Relaxed structures: In4P3N

Biaxial strain was applied to In4P3N in the (001) plane. Positive strain is tensile. The atoms and the rest of the lattice relaxed, so that the only stress is the imposed one.

In4P3N (P-43m), -1.6% biaxial strain in the (001) plane, relaxed in PBE (VASP):
{"group": "P-42m", "cell": {"a": 5.638, "c": 5.83}, "sites": [["In", "4n", 0.2712, 0.2712, 0.7296], ["N", "1b", 0.5, 0.5, 0.5], ["P", "1c", 0, 0, 0.5], ["P", "2e", 0, 0.5, 0]]}

In4P3N (P-43m), -0.8% biaxial strain in the (001) plane, relaxed in PBE (VASP):
{"group": "P-42m", "cell": {"a": 5.684, "c": 5.78}, "sites": [["In", "4n", 0.271, 0.271, 0.7294], ["N", "1b", 0.5, 0.5, 0.5], ["P", "1c", 0, 0, 0.5], ["P", "2e", 0, 0.5, 0]]}

In4P3N (P-43m), +0.8% biaxial strain in the (001) plane, relaxed in PBE (VASP):
{"group": "P-42m", "cell": {"a": 5.776, "c": 5.679}, "sites": [["In", "4n", 0.2707, 0.2707, 0.7289], ["N", "1b", 0.5, 0.5, 0.5], ["P", "1c", 0, 0, 0.5], ["P", "2e", 0, 0.5, 0]]}

In4P3N (P-43m), +1.6% biaxial strain in the (001) plane, relaxed in PBE (VASP):
{"group": "P-42m", "cell": {"a": 5.822, "c": 5.627}, "sites": [["In", "4n", 0.2705, 0.2705, 0.7287], ["N", "1b", 0.5, 0.5, 0.5], ["P", "1c", 0, 0, 0.5], ["P", "2e", 0, 0.5, 0]]}

In4P3N (P-43m), +1.6% biaxial strain in the (001) plane, other dimensions held, relaxed in PBE (VASP):
{"group": "P-42m", "cell": {"a": 5.822, "c": 5.73}, "sites": [["In", "4n", 0.2706, 0.2706, 0.7291], ["N", "1b", 0.5, 0.5, 0.5], ["P", "1c", 0, 0, 0.5], ["P", "2e", 0, 0.5, 0]]}
